Relaxed structures: Nd2CuO4

In Nd2CuO4, every Cu atom was replaced by Fe, Ni, Zn or Pd. Each began in the structure of Nd2CuO4, and the atoms and the lattice relaxed within its symmetry.

Nd2FeO4 (I4/mmm), spin-polarized, unstable to distortion according to a learned potential, relaxed in PBEsol (VASP):
{"group": "I4/mmm", "cell": {"a": 3.849, "c": 12.146}, "sites": [["Fe", "2a", 0, 0, 0], ["Nd", "4e", 0, 0, 0.3506], ["O", "4c", 0, 0.5, 0], ["O", "4d", 0, 0.5, 0.25]]}

Nd2ZnO4 (I4/mmm), spin-polarized, unstable to distortion according to a learned potential, relaxed in PBEsol (VASP):
{"group": "I4/mmm", "cell": {"a": 3.957, "c": 11.798}, "sites": [["Nd", "4e", 0, 0, 0.3513], ["O", "4c", 0, 0.5, 0], ["O", "4d", 0, 0.5, 0.25], ["Zn", "2a", 0, 0, 0]]}

Nd2PdO4 (I4/mmm), spin-polarized, unstable to distortion according to a learned potential, relaxed in PBEsol (VASP):
{"group": "I4/mmm", "cell": {"a": 3.977, "c": 11.751}, "sites": [["Nd", "4e", 0, 0, 0.3505], ["O", "4c", 0, 0.5, 0], ["O", "4d", 0, 0.5, 0.25], ["Pd", "2a", 0, 0, 0]]}

Nd2PdO4 (I4/mmm), held on the lattice of Nd2CuO4, spin-polarized, relaxed in PBEsol (VASP):
{"group": "I4/mmm", "cell": {"a": 3.894, "c": 11.761}, "sites": [["Nd", "4e", 0, 0, 0.3518], ["O", "4c", 0, 0.5, 0], ["O", "4d", 0, 0.5, 0.25], ["Pd", "2a", 0, 0, 0]]}
